Relaxed structures: Ta2WC3

Films of Ta2WC3 with (001) faces were cut to different thicknesses. Each has the bulk's composition, and bare surfaces. The in-plane lattice was held at the bulk's, and all atoms relaxed.

Ta2WC3 (I4/mmm), relaxed in r2SCAN:
{"group": "I4/mmm", "cell": {"a": 3.133, "c": 13.284}, "sites": [["C", "2b", 0, 0, 0.5], ["C", "4e", 0, 0, 0.1673], ["Ta", "4e", 0, 0, 0.3366], ["W", "2a", 0, 0, 0]]}

Ta2WC3 (I4/mmm), relaxed in PBEsol:
{"group": "I4/mmm", "cell": {"a": 3.118, "c": 13.206}, "sites": [["C", "2b", 0, 0, 0.5], ["C", "4e", 0, 0, 0.1666], ["Ta", "4e", 0, 0, 0.3351], ["W", "2a", 0, 0, 0]]}

The (001) surface of Ta2WC3 (I4/mmm), 6.6 Å film, relaxed in r2SCAN:
6
Lattice="3.1333 0 0 0 3.1333 0 0 0 17.4002" pbc="T T F"
C 1.567 1.567 6.391
Ta 0 0 6.643
C 0 0 8.7
W 1.567 1.567 8.7
Ta 0 0 10.758
C 1.567 1.567 11.009

The (001) surface of Ta2WC3 (I4/mmm), 6.6 Å film, relaxed in PBEsol:
6
Lattice="3.1185 0 0 0 3.1185 0 0 0 17.4002" pbc="T T F"
C 1.559 1.559 6.405
Ta 0 0 6.646
C 0 0 8.7
W 1.559 1.559 8.7
Ta 0 0 10.755
C 1.559 1.559 10.995

The (001) surface of Ta2WC3 (I4/mmm), 13.2 Å film, relaxed in r2SCAN:
12
Lattice="3.1333 0 0 0 3.1333 0 0 0 24.0035" pbc="T T F"
C 1.567 1.567 6.394
Ta 0 0 6.608
C 0 0 8.642
W 1.567 1.567 8.741
Ta 0 0 10.836
C 1.567 1.567 10.93
C 0 0 13.073
Ta 1.567 1.567 13.168
W 0 0 15.263
C 1.567 1.567 15.362
Ta 1.567 1.567 17.396
C 0 0 17.61

The (001) surface of Ta2WC3 (I4/mmm), 13.2 Å film, relaxed in PBEsol:
12
Lattice="3.1185 0 0 0 3.1185 0 0 0 24.0035" pbc="T T F"
C 1.559 1.559 6.421
Ta 0 0 6.633
C 0 0 8.666
W 1.559 1.559 8.753
Ta 0 0 10.852
C 1.559 1.559 10.932
C 0 0 13.072
Ta 1.559 1.559 13.152
W 0 0 15.25
C 1.559 1.559 15.338
Ta 1.559 1.559 17.371
C 0 0 17.582

The (001) surface of Ta2WC3 (I4/mmm), 19.8 Å film, relaxed in r2SCAN:
18
Lattice="3.1333 0 0 0 3.1333 0 0 0 30.6068" pbc="T T F"
C 1.567 1.567 6.371
Ta 0 0 6.583
C 0 0 8.613
W 1.567 1.567 8.728
Ta 0 0 10.811
C 1.567 1.567 10.908
C 0 0 13.069
Ta 1.567 1.567 13.139
W 0 0 15.303
C 1.567 1.567 15.303
C 0 0 17.538
Ta 1.567 1.567 17.467
C 1.567 1.567 19.699
Ta 0 0 19.795
W 1.567 1.567 21.878
C 0 0 21.993
Ta 0 0 24.024
C 1.567 1.567 24.236

The (001) surface of Ta2WC3 (I4/mmm), 19.8 Å film, relaxed in PBEsol:
18
Lattice="3.1185 0 0 0 3.1185 0 0 0 30.6068" pbc="T T F"
C 1.559 1.559 6.419
Ta 0 0 6.628
C 0 0 8.659
W 1.559 1.559 8.759
Ta 0 0 10.849
C 1.559 1.559 10.927
C 0 0 13.084
Ta 1.559 1.559 13.143
W 0 0 15.303
C 1.559 1.559 15.303
C 0 0 17.522
Ta 1.559 1.559 17.464
C 1.559 1.559 19.68
Ta 0 0 19.758
W 1.559 1.559 21.848
C 0 0 21.948
Ta 0 0 23.979
C 1.559 1.559 24.188
